Relaxed structures: CO2

Hydrostatic pressure was applied to CO2. The atoms and the lattice relaxed at each pressure.

CO2 (Pbcn), at 1 GPa, relaxed in HSE06+D3 (VASP):
{"group": "Pbcn", "cell": {"a": 4.698, "b": 6.212, "c": 5.778}, "sites": [["C", "4c", 0, 0.3528, 0.75], ["O", "8d", 0.2063, 0.3537, 0.8608]]}

CO2 (Pbcn), at 1 GPa, relaxed in rVV10 (our DFT code):
{"group": "Pbcn", "cell": {"a": 4.626, "b": 6.046, "c": 5.629}, "sites": [["C", "4c", 0, 0.3556, 0.75], ["O", "8d", 0.2124, 0.3567, 0.8632]]}

CO2 (Pbcn), at 1 GPa, relaxed in r2SCAN+D3(BJ) (our DFT code):
{"group": "Pbcn", "cell": {"a": 4.64, "b": 6.052, "c": 5.581}, "sites": [["C", "4c", 0, 0.3561, 0.75], ["O", "8d", 0.2094, 0.357, 0.8635]]}

CO2 (Pbcn), at 2 GPa, relaxed in HSE06+D3 (VASP):
{"group": "Pbcn", "cell": {"a": 4.589, "b": 6.061, "c": 5.633}, "sites": [["C", "4c", 0, 0.3553, 0.75], ["O", "8d", 0.2118, 0.3565, 0.8627]]}

CO2 (Pbcn), at 2 GPa, relaxed in rVV10 (our DFT code):
{"group": "Pbcn", "cell": {"a": 4.545, "b": 5.93, "c": 5.54}, "sites": [["C", "4c", 0, 0.3572, 0.75], ["O", "8d", 0.2167, 0.3585, 0.8643]]}

CO2 (Pbcn), at 2 GPa, relaxed in r2SCAN+D3(BJ) (our DFT code):
{"group": "Pbcn", "cell": {"a": 4.551, "b": 5.927, "c": 5.492}, "sites": [["C", "4c", 0, 0.3577, 0.75], ["O", "8d", 0.214, 0.3588, 0.8643]]}
